Relaxed structures: Y6Zn5Al

Films of Y6Zn5Al with (010) faces were cut to different thicknesses. Each has the bulk's composition, and bare surfaces. Indices refer to the conventional cell of the ordered crystal (Cmmm). On the cubic axes of the simpler crystal in which Al and Zn aren't told apart, (010) is of the type {110}. The in-plane lattice was held at the bulk's, and all atoms relaxed.

Y6Zn5Al (Cmmm), relaxed in PBEsol:
{"group": "Cmmm", "cell": {"a": 4.982, "b": 14.977, "c": 7.08}, "sites": [["Al", "2c", 0, 0.5, 0.5], ["Y", "4k", 0, 0, 0.2461], ["Y", "8n", 0, 0.332, 0.249], ["Zn", "2b", 0, 0.5, 0], ["Zn", "4i", 0, 0.1655, 0], ["Zn", "4j", 0, 0.1631, 0.5]]}

The (010) surface of Y6Zn5Al (Cmmm), 7.5 Å film, relaxed in r2SCAN:
12
Lattice="7.1625 0 0 0 5.0447 0 0 0 18.0308" pbc="T T F"
Y 1.773 0 6.523
Y 5.389 0 6.523
Zn 0 2.522 6.562
Zn 3.581 2.522 6.638
Zn 0 0 9.015
Al 3.581 0 9.015
Y 1.752 2.522 9.015
Y 5.411 2.522 9.015
Zn 3.581 2.522 11.392
Y 1.773 0 11.508
Y 5.389 0 11.508
Zn 0 2.522 11.468

The (010) surface of Y6Zn5Al (Cmmm), 7.5 Å film, relaxed in PBEsol:
12
Lattice="7.0803 0 0 0 4.9818 0 0 0 18.0308" pbc="T T F"
Y 1.755 0 6.566
Y 5.325 0 6.566
Zn 0 2.491 6.594
Zn 3.54 2.491 6.669
Zn 0 0 9.015
Al 3.54 0 9.015
Y 1.733 2.491 9.015
Y 5.348 2.491 9.015
Zn 0 2.491 11.437
Zn 3.54 2.491 11.362
Y 1.755 0 11.465
Y 5.325 0 11.465

The (010) surface of Y6Zn5Al (Cmmm), 15.0 Å film, relaxed in r2SCAN:
24
Lattice="7.1625 0 0 0 5.0447 0 0 0 25.5193" pbc="T T F"
Y 1.771 0 6.452
Y 5.391 0 6.452
Zn 0 2.522 6.53
Zn 3.581 2.522 6.588
Al 3.581 0 8.95
Zn 0 0 8.961
Y 1.755 2.522 8.994
Y 5.407 2.522 8.994
Zn 3.581 2.522 11.43
Y 1.783 0 11.494
Y 5.379 0 11.494
Zn 0 2.522 11.458
Y 1.783 2.522 14.025
Y 5.379 2.522 14.025
Zn 0 0 14.061
Zn 3.581 0 14.089
Y 1.755 0 16.525
Y 5.407 0 16.525
Zn 0 2.522 16.558
Al 3.581 2.522 16.57
Zn 3.581 0 18.931
Zn 0 0 18.989
Y 1.771 2.522 19.067
Y 5.391 2.522 19.067

The (010) surface of Y6Zn5Al (Cmmm), 15.0 Å film, relaxed in PBEsol:
24
Lattice="7.0803 0 0 0 4.9818 0 0 0 25.5193" pbc="T T F"
Y 1.751 0 6.537
Y 5.329 0 6.537
Zn 0 2.491 6.612
Zn 3.54 2.491 6.676
Zn 0 0 9.002
Al 3.54 0 8.997
Y 1.734 2.491 9.044
Y 5.346 2.491 9.044
Zn 3.54 2.491 11.449
Y 1.764 0 11.505
Y 5.316 0 11.505
Zn 0 2.491 11.485
Zn 0 0 14.034
Y 1.764 2.491 14.014
Y 5.316 2.491 14.014
Zn 3.54 0 14.071
Y 1.734 0 16.475
Y 5.346 0 16.475
Zn 0 2.491 16.517
Al 3.54 2.491 16.522
Zn 3.54 0 18.843
Zn 0 0 18.908
Y 1.751 2.491 18.982
Y 5.329 2.491 18.982

The (010) surface of Y6Zn5Al (Cmmm), 22.5 Å film, relaxed in r2SCAN:
36
Lattice="7.1625 0 0 0 5.0447 0 0 0 33.0078" pbc="T T F"
Y 1.77 0 6.411
Y 5.392 0 6.411
Zn 0 2.522 6.494
Zn 3.581 2.522 6.554
Zn 0 0 8.909
Al 3.581 0 8.905
Y 1.756 2.522 8.954
Y 5.406 2.522 8.954
Zn 0 2.522 11.428
Zn 3.581 2.522 11.397
Y 1.784 0 11.453
Y 5.379 0 11.453
Zn 0 0 14.004
Zn 3.581 0 14.028
Y 1.781 2.522 13.962
Y 5.381 2.522 13.962
Y 1.762 0 16.504
Y 5.401 0 16.504
Zn 0 2.522 16.504
Al 3.581 2.522 16.504
Zn 0 0 19.003
Zn 3.581 0 18.98
Y 1.781 2.522 19.045
Y 5.381 2.522 19.045
Y 1.784 0 21.555
Y 5.379 0 21.555
Zn 0 2.522 21.58
Zn 3.581 2.522 21.611
Zn 0 0 24.099
Al 3.581 0 24.102
Y 1.756 2.522 24.053
Y 5.406 2.522 24.053
Zn 0 2.522 26.514
Zn 3.581 2.522 26.454
Y 1.77 0 26.597
Y 5.392 0 26.597

The (010) surface of Y6Zn5Al (Cmmm), 22.5 Å film, relaxed in PBEsol:
36
Lattice="7.0803 0 0 0 4.9818 0 0 0 33.0078" pbc="T T F"
Y 1.75 0 6.538
Y 5.33 0 6.538
Zn 0 2.491 6.616
Zn 3.54 2.491 6.682
Zn 0 0 8.995
Al 3.54 0 8.998
Y 1.734 2.491 9.046
Y 5.346 2.491 9.046
Y 1.765 0 11.508
Y 5.316 0 11.508
Zn 0 2.491 11.496
Zn 3.54 2.491 11.453
Zn 0 0 14.027
Y 1.764 2.491 13.994
Y 5.316 2.491 13.994
Zn 3.54 0 14.065
Y 1.742 0 16.504
Y 5.338 0 16.504
Zn 0 2.491 16.504
Al 3.54 2.491 16.504
Zn 3.54 0 18.943
Zn 0 0 18.981
Y 1.764 2.491 19.014
Y 5.316 2.491 19.014
Y 1.765 0 21.5
Y 5.316 0 21.5
Zn 0 2.491 21.512
Zn 3.54 2.491 21.555
Zn 0 0 24.013
Al 3.54 0 24.01
Y 1.734 2.491 23.962
Y 5.346 2.491 23.962
Zn 3.54 2.491 26.326
Zn 0 2.491 26.391
Y 1.75 0 26.47
Y 5.33 0 26.47
